Relaxed structures: Pb2TiSnO6

In Pb2TiSnO6 at 15 GPa, every Ti atom was replaced by Zr, Nb or Ru. Each began in the structure of Pb2TiSnO6, and the atoms and the lattice relaxed at 15 GPa within its symmetry.

Pb2ZrSnO6 (P4/mmm), at 15 GPa, relaxed in PBE (VASP):
{"group": "P4/mmm", "cell": {"a": 4.057, "c": 8.043}, "sites": [["O", "2e", 0, 0.5, 0.5], ["O", "2f", 0, 0.5, 0], ["O", "2g", 0, 0, 0.253], ["Pb", "2h", 0.5, 0.5, 0.2531], ["Sn", "1b", 0, 0, 0.5], ["Zr", "1a", 0, 0, 0]]}

Pb2NbSnO6 (P4/mmm), at 15 GPa, relaxed in PBE (VASP):
{"group": "P4/mmm", "cell": {"a": 4.014, "c": 7.98}, "sites": [["Nb", "1a", 0, 0, 0], ["O", "2e", 0, 0.5, 0.5], ["O", "2f", 0, 0.5, 0], ["O", "2g", 0, 0, 0.2452], ["Pb", "2h", 0.5, 0.5, 0.2509], ["Sn", "1b", 0, 0, 0.5]]}

Pb2RuSnO6 (P4/mmm), at 15 GPa, spin-polarized, relaxed in PBE (VASP):
{"group": "P4/mmm", "cell": {"a": 3.921, "c": 8.027}, "sites": [["O", "2e", 0, 0.5, 0.5], ["O", "2f", 0, 0.5, 0], ["O", "2g", 0, 0, 0.2458], ["Pb", "2h", 0.5, 0.5, 0.244], ["Ru", "1a", 0, 0, 0], ["Sn", "1b", 0, 0, 0.5]]}
